Relaxed structures: GeSe2

In GeSe2, every Ge atom was replaced by Si or Zr. Each began in the structure of GeSe2, and the atoms and the lattice relaxed within its symmetry.

GeSe2 (I-42d), relaxed in PBEsol (VASP):
{"group": "I-42d", "cell": {"a": 5.787, "c": 9.611}, "sites": [["Ge", "4a", 0, 0, 0], ["Se", "8d", 0.2489, 0.75, 0.625]]}

GeSe2 (I-42d), relaxed in WC (GPAW):
{"group": "I-42d", "cell": {"a": 5.731, "c": 9.687}, "sites": [["Ge", "4a", 0, 0, 0], ["Se", "8d", 0.2444, 0.75, 0.625]]}

SiSe2 (I-42d), relaxed in PBEsol (VASP):
{"group": "I-42d", "cell": {"a": 5.806, "c": 9.074}, "sites": [["Se", "8d", 0.2354, 0.75, 0.125], ["Si", "4a", 0, 0, 0]]}

SiSe2 (I-42d), held on the lattice of GeSe2, relaxed in PBEsol (VASP):
{"group": "I-42d", "cell": {"a": 5.786, "c": 9.615}, "sites": [["Se", "8d", 0.2307, 0.75, 0.125], ["Si", "4a", 0, 0, 0]]}
